Relaxed structures: YSc5N6

Biaxial strain was applied to YSc5N6 in the (001) plane. Positive strain is tensile. Indices refer to the conventional cell of the ordered crystal (Pmmm). On the cubic axes of the simpler crystal in which Sc and Y aren't told apart, (001) is of the type {110}. The atoms and the rest of the lattice relaxed, so that the only stress is the imposed one.

YSc5N6 (Pmmm), -1.6% biaxial strain in the (001) plane, relaxed in r2SCAN (VASP):
{"group": "Pmmm", "cell": {"a": 3.181, "b": 4.517, "c": 9.796}, "sites": [["N", "1b", 0.5, 0, 0], ["N", "1g", 0, 0.5, 0.5], ["N", "2r", 0, 0.5, 0.1783], ["N", "2s", 0.5, 0, 0.3357], ["Sc", "1c", 0, 0, 0.5], ["Sc", "2q", 0, 0, 0.1736], ["Sc", "2t", 0.5, 0.5, 0.3376], ["Y", "1f", 0.5, 0.5, 0]]}

YSc5N6 (Pmmm), -1.6% biaxial strain in the (001) plane, relaxed in PBEsol (VASP):
{"group": "Pmmm", "cell": {"a": 3.155, "b": 4.479, "c": 9.719}, "sites": [["N", "1b", 0.5, 0, 0], ["N", "1g", 0, 0.5, 0.5], ["N", "2r", 0, 0.5, 0.1783], ["N", "2s", 0.5, 0, 0.3357], ["Sc", "1c", 0, 0, 0.5], ["Sc", "2q", 0, 0, 0.1736], ["Sc", "2t", 0.5, 0.5, 0.3378], ["Y", "1f", 0.5, 0.5, 0]]}

YSc5N6 (Pmmm), -0.8% biaxial strain in the (001) plane, relaxed in r2SCAN (VASP):
{"group": "Pmmm", "cell": {"a": 3.206, "b": 4.554, "c": 9.758}, "sites": [["N", "1b", 0.5, 0, 0], ["N", "1g", 0, 0.5, 0.5], ["N", "2r", 0, 0.5, 0.1782], ["N", "2s", 0.5, 0, 0.3356], ["Sc", "1c", 0, 0, 0.5], ["Sc", "2q", 0, 0, 0.1733], ["Sc", "2t", 0.5, 0.5, 0.3376], ["Y", "1f", 0.5, 0.5, 0]]}

YSc5N6 (Pmmm), -0.8% biaxial strain in the (001) plane, relaxed in PBEsol (VASP):
{"group": "Pmmm", "cell": {"a": 3.18, "b": 4.516, "c": 9.678}, "sites": [["N", "1b", 0.5, 0, 0], ["N", "1g", 0, 0.5, 0.5], ["N", "2r", 0, 0.5, 0.1782], ["N", "2s", 0.5, 0, 0.3357], ["Sc", "1c", 0, 0, 0.5], ["Sc", "2q", 0, 0, 0.1733], ["Sc", "2t", 0.5, 0.5, 0.3377], ["Y", "1f", 0.5, 0.5, 0]]}

YSc5N6 (Pmmm), +0.8% biaxial strain in the (001) plane, relaxed in r2SCAN (VASP):
{"group": "Pmmm", "cell": {"a": 3.258, "b": 4.627, "c": 9.687}, "sites": [["N", "1b", 0.5, 0, 0], ["N", "1g", 0, 0.5, 0.5], ["N", "2r", 0, 0.5, 0.1779], ["N", "2s", 0.5, 0, 0.3354], ["Sc", "1c", 0, 0, 0.5], ["Sc", "2q", 0, 0, 0.1728], ["Sc", "2t", 0.5, 0.5, 0.3375], ["Y", "1f", 0.5, 0.5, 0]]}

YSc5N6 (Pmmm), +0.8% biaxial strain in the (001) plane, relaxed in PBEsol (VASP):
{"group": "Pmmm", "cell": {"a": 3.232, "b": 4.588, "c": 9.604}, "sites": [["N", "1b", 0.5, 0, 0], ["N", "1g", 0, 0.5, 0.5], ["N", "2r", 0, 0.5, 0.178], ["N", "2s", 0.5, 0, 0.3355], ["Sc", "1c", 0, 0, 0.5], ["Sc", "2q", 0, 0, 0.1728], ["Sc", "2t", 0.5, 0.5, 0.3377], ["Y", "1f", 0.5, 0.5, 0]]}

YSc5N6 (Pmmm), +1.6% biaxial strain in the (001) plane, relaxed in r2SCAN (VASP):
{"group": "Pmmm", "cell": {"a": 3.284, "b": 4.664, "c": 9.654}, "sites": [["N", "1b", 0.5, 0, 0], ["N", "1g", 0, 0.5, 0.5], ["N", "2r", 0, 0.5, 0.1777], ["N", "2s", 0.5, 0, 0.3353], ["Sc", "1c", 0, 0, 0.5], ["Sc", "2q", 0, 0, 0.1726], ["Sc", "2t", 0.5, 0.5, 0.3375], ["Y", "1f", 0.5, 0.5, 0]]}

YSc5N6 (Pmmm), +1.6% biaxial strain in the (001) plane, relaxed in PBEsol (VASP):
{"group": "Pmmm", "cell": {"a": 3.257, "b": 4.625, "c": 9.57}, "sites": [["N", "1b", 0.5, 0, 0], ["N", "1g", 0, 0.5, 0.5], ["N", "2r", 0, 0.5, 0.1778], ["N", "2s", 0.5, 0, 0.3354], ["Sc", "1c", 0, 0, 0.5], ["Sc", "2q", 0, 0, 0.1726], ["Sc", "2t", 0.5, 0.5, 0.3376], ["Y", "1f", 0.5, 0.5, 0]]}

YSc5N6 (Pmmm), +1.6% biaxial strain in the (001) plane, other dimensions held, relaxed in r2SCAN (VASP):
{"group": "Pmmm", "cell": {"a": 3.284, "b": 4.664, "c": 9.72}, "sites": [["N", "1b", 0.5, 0, 0], ["N", "1g", 0, 0.5, 0.5], ["N", "2r", 0, 0.5, 0.1778], ["N", "2s", 0.5, 0, 0.3354], ["Sc", "1c", 0, 0, 0.5], ["Sc", "2q", 0, 0, 0.1728], ["Sc", "2t", 0.5, 0.5, 0.3374], ["Y", "1f", 0.5, 0.5, 0]]}

YSc5N6 (Pmmm), +1.6% biaxial strain in the (001) plane, other dimensions held, relaxed in PBEsol (VASP):
{"group": "Pmmm", "cell": {"a": 3.257, "b": 4.625, "c": 9.639}, "sites": [["N", "1b", 0.5, 0, 0], ["N", "1g", 0, 0.5, 0.5], ["N", "2r", 0, 0.5, 0.1778], ["N", "2s", 0.5, 0, 0.3354], ["Sc", "1c", 0, 0, 0.5], ["Sc", "2q", 0, 0, 0.1728], ["Sc", "2t", 0.5, 0.5, 0.3376], ["Y", "1f", 0.5, 0.5, 0]]}
